Relaxed structures: Fe10GaAl5

One point defect at a time was put into Fe10GaAl5: Al vacancy (next to 8 Fe and 2 Ga); Al-on-Fe antisite (14-fold site). The perfect cell has 32 atoms. Its lattice was held, and the atoms relaxed.

Fe10GaAl5 (C2), spin-polarized, relaxed in PBEsol:
{"group": "C2", "cell": {"a": 10.221, "b": 9.123, "c": 4.609, "beta": 116.8}, "sites": [["Al", "2b", 0, 0.9999, 0.5], ["Al", "4c", 0.1726, 0.3274, 0.9227], ["Al", "4c", 0.1726, 0.6726, 0.4227], ["Fe", "2a", 0, 0.5, 0], ["Fe", "2b", 0, 0.5, 0.5], ["Fe", "4c", 0.0708, 0.2357, 0.3198], ["Fe", "4c", 0.0708, 0.7643, 0.8222], ["Fe", "4c", 0.2357, 0.0708, 0.9868], ["Fe", "4c", 0.2357, 0.9292, 0.4844], ["Ga", "2a", 0, 0.0001, 0]]}

A neutral Al vacancy (next to 8 Fe and 2 Ga) in Fe10GaAl5 (C2), 32-atom cell, spin-polarized, relaxed in PBEsol:
{"group": "C2", "cell": {"a": 10.221, "b": 9.123, "c": 9.218, "beta": 116.8}, "sites": [["Al", "2b", 0, 0.0008, 0.5], ["Al", "4c", 0.1703, 0.3258, 0.7066], ["Al", "4c", 0.173, 0.6745, 0.9602], ["Al", "4c", 0.1734, 0.6721, 0.4605], ["Al", "4c", 0.1757, 0.3282, 0.214], ["Fe", "2a", 0, 0.4998, 0], ["Fe", "2b", 0, 0.5015, 0.5], ["Fe", "4c", 0.0012, 0.4996, 0.2505], ["Fe", "4c", 0.0677, 0.768, 0.6619], ["Fe", "4c", 0.0695, 0.2401, 0.9136], ["Fe", "4c", 0.0709, 0.231, 0.4049], ["Fe", "4c", 0.073, 0.7597, 0.1564], ["Fe", "4c", 0.2304, 0.0698, 0.7462], ["Fe", "4c", 0.2322, 0.9297, 0.4881], ["Fe", "4c", 0.2394, 0.9301, 0.0003], ["Fe", "4c", 0.2417, 0.0712, 0.2421], ["Ga", "4c", 0.0012, 0.9992, 0.2174]]}

A neutral Al-on-Fe antisite (14-fold site) in Fe10GaAl5 (C2), 32-atom cell, spin-polarized, relaxed in PBEsol:
32
Lattice="-4.5614 4.5614 -2.3045 -4.5614 -4.5614 -2.3045 0 0 9.2179" pbc="T T T"
Fe -6.948 -0.62 -3.46
Ga -4.561 -4.556 -2.304
Al -9.095 -0.006 -2.305
Al -4.561 0.005 -2.304
Fe -3.923 -2.406 -1.171
Fe -6.952 0.655 -1.171
Fe -5.229 2.415 -1.179
Al -6.176 -1.609 -1.069
Al -2.97 1.628 -1.049
Fe -4.564 -0.002 0.013
Al -3.001 -1.58 1.136
Al -6.145 1.561 1.134
Fe -5.209 -2.427 1.18
Fe -6.995 -0.655 1.181
Fe -2.131 0.619 1.176
Fe -3.944 2.417 1.192
Ga -4.561 -4.556 2.304
Fe -4.561 0.001 2.304
Fe -3.913 -2.427 3.429
Fe -2.128 -0.655 3.428
Fe -6.992 0.619 3.433
Fe -5.179 2.417 3.417
Al -6.122 -1.58 3.473
Al -2.978 1.561 3.475
Fe -4.558 -0.002 4.596
Al -2.947 -1.609 5.678
Al -6.153 1.628 5.658
Fe -5.2 -2.406 5.78
Fe -2.171 0.655 5.78
Fe -3.894 2.415 5.788
Al -0.028 -0.006 6.914
Fe -2.175 -0.62 8.069
